Computed properties of Pb3ZrNb2O9 (Cm)

This crystal was derived from Pb3ZrTi2O9 (Cm; itself made from PbTiO3 by substitution) by replacing Ti by Nb.

The geometry is from PBEsol (420 eV cutoff) under symmetry constraints.

Computing times, on virtual CPUs of a shared Intel Xeon (Granite Rapids) server
Method | k-points | One run
PBEsol | 7×7×5 | 5.9 min on 1 CPU
r2SCAN | 7×7×5 | 4.9 min on 1 CPU
HSEsol | 4×4×3 | 5.8 min on 2 CPUs
One run is the wall time to compute the 15-atom cell from scratch, at fixed geometry with those k-points, plus any analysis of its bands, orbitals and charges, which differs between methods.

The density of states is a broadened average over interpolated bands, and can be 20% or more from the value at the Fermi level itself.

Formation energy (eV/atom): PBEsol gives −2.198
Volume per atom (Å³): PBEsol gives 13.60
Density of states within 0.4 eV of E_F (states/eV per atom): PBEsol gives 0.30
Highest phonon at Γ (cm⁻¹): PBEsol gives 705

It has no band gap in PBEsol, and the states at the Fermi level are mainly Nb d. The machine-learned potential MACE-MPA-0 has no result, as it relaxes the parent to another structure.

At 0 K, PBEsol finds no imaginary vibration at the zone centre.

Monoclinic, Cm (No. 8), with a = 10.084 Å, b = 5.807 Å, c = 6.965 Å, β = 90.3°
O 4b (0.2484, 0.250, 0.015), 4b (0.0973, 0.251, 0.351), 2a (0.8480, 0, 0.337), 4b (0.4172, 0.258, 2/3), 2a (0.1665, 0, 0.686), 2a (0.5063, 0, 0.032)
Nb 2a (0.6784, 0, 0.191), 2a (0.0128, 0, 0.502)
Zr 2a (0.3467, 0, 0.845)
Pb 2a (0.0400, 0, 0.004), 2a (0.3599, 0, 0.342), 2a (0.7057, 0, 0.687)